Relaxed structures: Nb2WCN2

In Nb2WCN2, every W atom was replaced by V or Mo. Each began in the structure of Nb2WCN2, and the atoms and the lattice relaxed within its symmetry.

Nb2WCN2 (P-6m2), relaxed in PBE (CP2K):
{"group": "P-6m2", "cell": {"a": 2.949, "c": 8.659}, "sites": [["C", "1b", 0, 0, 0.5], ["N", "2g", 0, 0, 0.1533], ["Nb", "2h", "1/3", "2/3", 0.3349], ["W", "1c", "1/3", "2/3", 0]]}
